Relaxed structures: Mg3RuPd2Sn3

In Mg3RuPd2Sn3, one Sn atom in 9 was replaced by Ga, Ge or Bi. All runs used one cell of 27 atoms, in which the atoms and the lattice relaxed.

Mg3RuPd2Sn3 (P-62m), relaxed in r2SCAN:
{"group": "P-62m", "cell": {"a": 7.594, "c": 3.337}, "sites": [["Mg", "3f", 0, 0.6161, 0], ["Pd", "2d", "1/3", "2/3", 0.5], ["Ru", "1a", 0, 0, 0], ["Sn", "3g", 0, 0.2805, 0.5]]}

Mg3RuPd2Sn3 (P-62m), relaxed in PBEsol:
{"group": "P-62m", "cell": {"a": 7.566, "c": 3.313}, "sites": [["Mg", "3f", 0, 0.6155, 0], ["Pd", "2d", "1/3", "2/3", 0.5], ["Ru", "1a", 0, 0, 0], ["Sn", "3g", 0, 0.2803, 0.5]]}

Mg3RuPd2Sn3 (P-62m), relaxed in HSE06:
{"group": "P-62m", "cell": {"a": 7.61, "c": 3.305}, "sites": [["Mg", "3f", 0, 0.3838, 0], ["Pd", "2d", "1/3", "2/3", 0.5], ["Ru", "1a", 0, 0, 0], ["Sn", "3g", 0, 0.7203, 0.5]]}

Mg3RuPd2Sn3 (P-62m), relaxed in HSEsol:
{"group": "P-62m", "cell": {"a": 7.551, "c": 3.272}, "sites": [["Mg", "3f", 0, 0.384, 0], ["Pd", "2d", "1/3", "2/3", 0.5], ["Ru", "1a", 0, 0, 0], ["Sn", "3g", 0, 0.7198, 0.5]]}

Ga substituting for Sn in Mg3RuPd2Sn3 (P-62m), 1 in 9, relaxed in r2SCAN:
{"group": "Amm2", "cell": {"a": 9.95, "b": 13.072, "c": 7.578}, "sites": [["Ga", "2a", 0, 0, 0.7252], ["Mg", "2b", 0.5, 0, 0.3837], ["Mg", "4c", 0.1625, 0, 0.3916], ["Mg", "4e", 0.5, 0.1924, 0.8066], ["Mg", "8f", 0.1647, 0.1892, 0.8055], ["Pd", "4d", 0, 0.1624, 0.5063], ["Pd", "8f", 0.3316, 0.167, 0.4983], ["Ru", "2b", 0.5, 0, 0.9983], ["Ru", "4c", 0.1603, 0, 0.9946], ["Sn", "4c", 0.3312, 0, 0.7182], ["Sn", "4d", 0, 0.1413, 0.143], ["Sn", "8f", 0.3313, 0.1394, 0.1392]]}

Ga substituting for Sn in Mg3RuPd2Sn3 (P-62m), 1 in 9, relaxed in PBEsol:
{"group": "Amm2", "cell": {"a": 9.884, "b": 13.031, "c": 7.547}, "sites": [["Ga", "2b", 0.5, 0, 0.7245], ["Mg", "2a", 0, 0, 0.3845], ["Mg", "4c", 0.3373, 0, 0.3918], ["Mg", "4d", 0, 0.1927, 0.8063], ["Mg", "8f", 0.3354, 0.1894, 0.8055], ["Pd", "4e", 0.5, 0.1627, 0.5059], ["Pd", "8f", 0.1687, 0.1671, 0.4984], ["Ru", "2a", 0, 0, 0.9982], ["Ru", "4c", 0.3398, 0, 0.9947], ["Sn", "4c", 0.1688, 0, 0.7184], ["Sn", "4e", 0.5, 0.1413, 0.1431], ["Sn", "8f", 0.1687, 0.1392, 0.1391]]}

Ga substituting for Sn in Mg3RuPd2Sn3 (P-62m), 1 in 9, relaxed in HSE06:
{"group": "Amm2", "cell": {"a": 9.858, "b": 13.08, "c": 7.609}, "sites": [["Ga", "2a", 0, 0, 0.7273], ["Mg", "2b", 0.5, 0, 0.3833], ["Mg", "4c", 0.1636, 0, 0.391], ["Mg", "4e", 0.5, 0.192, 0.807], ["Mg", "8f", 0.1657, 0.19, 0.8061], ["Pd", "4d", 0, 0.1627, 0.5058], ["Pd", "8f", 0.3328, 0.1669, 0.4982], ["Ru", "2b", 0.5, 0, 0.9972], ["Ru", "4c", 0.1608, 0, 0.9941], ["Sn", "4c", 0.331, 0, 0.7185], ["Sn", "4d", 0, 0.1403, 0.1426], ["Sn", "8f", 0.3319, 0.139, 0.1392]]}

Ga substituting for Sn in Mg3RuPd2Sn3 (P-62m), 1 in 9, relaxed in HSEsol:
{"group": "Amm2", "cell": {"a": 9.76, "b": 12.983, "c": 7.547}, "sites": [["Ga", "2b", 0.5, 0, 0.7266], ["Mg", "2a", 0, 0, 0.3834], ["Mg", "4c", 0.3366, 0, 0.3914], ["Mg", "4d", 0, 0.1921, 0.807], ["Mg", "8f", 0.3346, 0.1898, 0.8059], ["Pd", "4e", 0.5, 0.1628, 0.5056], ["Pd", "8f", 0.1671, 0.167, 0.4983], ["Ru", "2a", 0, 0, 0.9973], ["Ru", "4c", 0.3391, 0, 0.9941], ["Sn", "4c", 0.1688, 0, 0.718], ["Sn", "4e", 0.5, 0.1406, 0.1428], ["Sn", "8f", 0.1682, 0.1393, 0.1395]]}

Ge substituting for Sn in Mg3RuPd2Sn3 (P-62m), 1 in 9, relaxed in r2SCAN:
{"group": "Amm2", "cell": {"a": 9.975, "b": 13.055, "c": 7.572}, "sites": [["Ge", "2a", 0, 0, 0.7294], ["Mg", "2b", 0.5, 0, 0.3814], ["Mg", "4c", 0.1633, 0, 0.3911], ["Mg", "4e", 0.5, 0.193, 0.8064], ["Mg", "8f", 0.1648, 0.1892, 0.8062], ["Pd", "4d", 0, 0.1608, 0.5097], ["Pd", "8f", 0.3313, 0.1667, 0.4978], ["Ru", "2b", 0.5, 0, 0.9979], ["Ru", "4c", 0.1591, 0, 0.9908], ["Sn", "4c", 0.3331, 0, 0.7178], ["Sn", "4d", 0, 0.1415, 0.1454], ["Sn", "8f", 0.3306, 0.1391, 0.1382]]}

Ge substituting for Sn in Mg3RuPd2Sn3 (P-62m), 1 in 9, relaxed in PBEsol:
{"group": "Amm2", "cell": {"a": 9.905, "b": 13.013, "c": 7.543}, "sites": [["Ge", "2b", 0.5, 0, 0.7285], ["Mg", "2a", 0, 0, 0.3824], ["Mg", "4c", 0.3364, 0, 0.391], ["Mg", "4d", 0, 0.1932, 0.8059], ["Mg", "8f", 0.3353, 0.1898, 0.8066], ["Pd", "4e", 0.5, 0.161, 0.5095], ["Pd", "8f", 0.1688, 0.1668, 0.4979], ["Ru", "2a", 0, 0, 0.9975], ["Ru", "4c", 0.3411, 0, 0.9912], ["Sn", "4c", 0.1674, 0, 0.7179], ["Sn", "4e", 0.5, 0.1415, 0.1453], ["Sn", "8f", 0.1692, 0.1389, 0.138]]}

Ge substituting for Sn in Mg3RuPd2Sn3 (P-62m), 1 in 9, relaxed in HSE06:
{"group": "Amm2", "cell": {"a": 9.858, "b": 13.076, "c": 7.605}, "sites": [["Ge", "2b", 0.5, 0, 0.731], ["Mg", "2a", 0, 0, 0.3807], ["Mg", "4c", 0.3362, 0, 0.3912], ["Mg", "4d", 0, 0.1926, 0.8068], ["Mg", "8f", 0.3352, 0.1894, 0.8064], ["Pd", "4e", 0.5, 0.161, 0.5093], ["Pd", "8f", 0.1678, 0.1666, 0.4977], ["Ru", "2a", 0, 0, 0.997], ["Ru", "4c", 0.3405, 0, 0.9905], ["Sn", "4c", 0.1671, 0, 0.718], ["Sn", "4e", 0.5, 0.1406, 0.1452], ["Sn", "8f", 0.1689, 0.1389, 0.1382]]}

Ge substituting for Sn in Mg3RuPd2Sn3 (P-62m), 1 in 9, relaxed in HSEsol:
{"group": "Amm2", "cell": {"a": 9.762, "b": 12.98, "c": 7.541}, "sites": [["Ge", "2a", 0, 0, 0.7298], ["Mg", "2b", 0.5, 0, 0.3811], ["Mg", "4c", 0.1638, 0, 0.3911], ["Mg", "4e", 0.5, 0.1927, 0.8067], ["Mg", "8f", 0.1648, 0.1896, 0.8065], ["Pd", "4d", 0, 0.1611, 0.5091], ["Pd", "8f", 0.3323, 0.1666, 0.4978], ["Ru", "2b", 0.5, 0, 0.9973], ["Ru", "4c", 0.1596, 0, 0.9908], ["Sn", "4c", 0.3328, 0, 0.7176], ["Sn", "4d", 0, 0.141, 0.1451], ["Sn", "8f", 0.3311, 0.1392, 0.1384]]}

Bi substituting for Sn in Mg3RuPd2Sn3 (P-62m), 1 in 9, relaxed in r2SCAN:
{"group": "Amm2", "cell": {"a": 10.392, "b": 13.032, "c": 7.541}, "sites": [["Bi", "2b", 0.5, 0, 0.7347], ["Mg", "2a", 0, 0, 0.3821], ["Mg", "4c", 0.3308, 0, 0.3836], ["Mg", "4d", 0, 0.1914, 0.8097], ["Mg", "8f", 0.3324, 0.1957, 0.8086], ["Pd", "4e", 0.5, 0.172, 0.493], ["Pd", "8f", 0.1599, 0.166, 0.501], ["Ru", "2a", 0, 0, 0.9995], ["Ru", "4c", 0.3087, 0, 0.0024], ["Sn", "4c", 0.1616, 0, 0.7177], ["Sn", "4e", 0.5, 0.1292, 0.1316], ["Sn", "8f", 0.1616, 0.1419, 0.1423]]}

Bi substituting for Sn in Mg3RuPd2Sn3 (P-62m), 1 in 9, relaxed in PBEsol:
{"group": "Amm2", "cell": {"a": 10.29, "b": 13.004, "c": 7.516}, "sites": [["Bi", "2a", 0, 0, 0.7349], ["Mg", "2b", 0.5, 0, 0.3823], ["Mg", "4c", 0.169, 0, 0.3846], ["Mg", "4e", 0.5, 0.1913, 0.8096], ["Mg", "8f", 0.1679, 0.1959, 0.8076], ["Pd", "4d", 0, 0.1715, 0.4936], ["Pd", "8f", 0.3403, 0.1661, 0.5011], ["Ru", "2b", 0.5, 0, 0.9995], ["Ru", "4c", 0.1905, 0, 0.0026], ["Sn", "4c", 0.338, 0, 0.7177], ["Sn", "4d", 0, 0.1296, 0.1315], ["Sn", "8f", 0.3382, 0.1419, 0.1423]]}

Bi substituting for Sn in Mg3RuPd2Sn3 (P-62m), 1 in 9, relaxed in HSE06:
{"group": "Amm2", "cell": {"a": 10.339, "b": 13.04, "c": 7.544}, "sites": [["Bi", "2b", 0.5, 0, 0.7378], ["Mg", "2a", 0, 0, 0.3819], ["Mg", "4c", 0.3307, 0, 0.3843], ["Mg", "4d", 0, 0.1914, 0.8095], ["Mg", "8f", 0.3325, 0.1956, 0.8083], ["Pd", "4e", 0.5, 0.1719, 0.4936], ["Pd", "8f", 0.1592, 0.1659, 0.5008], ["Ru", "2a", 0, 0, 0.999], ["Ru", "4c", 0.3073, 0, 0.0027], ["Sn", "4c", 0.1617, 0, 0.7188], ["Sn", "4e", 0.5, 0.1277, 0.1306], ["Sn", "8f", 0.1614, 0.1414, 0.1415]]}

Bi substituting for Sn in Mg3RuPd2Sn3 (P-62m), 1 in 9, relaxed in HSEsol:
{"group": "Amm2", "cell": {"a": 10.239, "b": 12.942, "c": 7.482}, "sites": [["Bi", "2b", 0.5, 0, 0.7372], ["Mg", "2a", 0, 0, 0.3818], ["Mg", "4c", 0.3309, 0, 0.3847], ["Mg", "4d", 0, 0.1913, 0.8095], ["Mg", "8f", 0.3325, 0.1957, 0.8079], ["Pd", "4e", 0.5, 0.1716, 0.4941], ["Pd", "8f", 0.1587, 0.166, 0.5008], ["Ru", "2a", 0, 0, 0.9995], ["Ru", "4c", 0.3077, 0, 0.0023], ["Sn", "4c", 0.1615, 0, 0.7183], ["Sn", "4e", 0.5, 0.1282, 0.1308], ["Sn", "8f", 0.1615, 0.1416, 0.1417]]}
